Relaxed structures: CoAgSi2

Hydrostatic pressure was applied to CoAgSi2. The atoms and the lattice relaxed at each pressure.

CoAgSi2 (Pmn21), unstable to distortion according to a learned potential, relaxed in PBEsol (VASP):
{"group": "Pmn2_1", "cell": {"a": 3.302, "b": 5.555, "c": 5.993}, "sites": [["Ag", "2a", 0, 0.7785, 0.8201], ["Co", "2a", 0, 0.2577, 0.695], ["Si", "2a", 0, 0.445, 0.0683], ["Si", "2a", 0, 0.8937, 0.4166]]}

CoAgSi2 (Pmn21), at 1.5 GPa, relaxed in PBEsol (VASP):
{"group": "Pmn2_1", "cell": {"a": 3.146, "b": 5.676, "c": 6.083}, "sites": [["Ag", "2a", 0, 0.7812, 0.8194], ["Co", "2a", 0, 0.2573, 0.6935], ["Si", "2a", 0, 0.45, 0.0634], ["Si", "2a", 0, 0.8913, 0.4238]]}

CoAgSi2 (Pmn21), at 3 GPa, relaxed in PBEsol (VASP):
{"group": "Pmn2_1", "cell": {"a": 3.126, "b": 5.67, "c": 6.072}, "sites": [["Ag", "2a", 0, 0.7813, 0.8195], ["Co", "2a", 0, 0.2573, 0.693], ["Si", "2a", 0, 0.4499, 0.063], ["Si", "2a", 0, 0.8914, 0.4244]]}

CoAgSi2 (Pmn21), at 6 GPa, relaxed in PBEsol (VASP):
{"group": "Pmn2_1", "cell": {"a": 3.087, "b": 5.657, "c": 6.053}, "sites": [["Ag", "2a", 0, 0.7814, 0.8197], ["Co", "2a", 0, 0.2575, 0.6923], ["Si", "2a", 0, 0.4497, 0.0623], ["Si", "2a", 0, 0.8914, 0.4257]]}
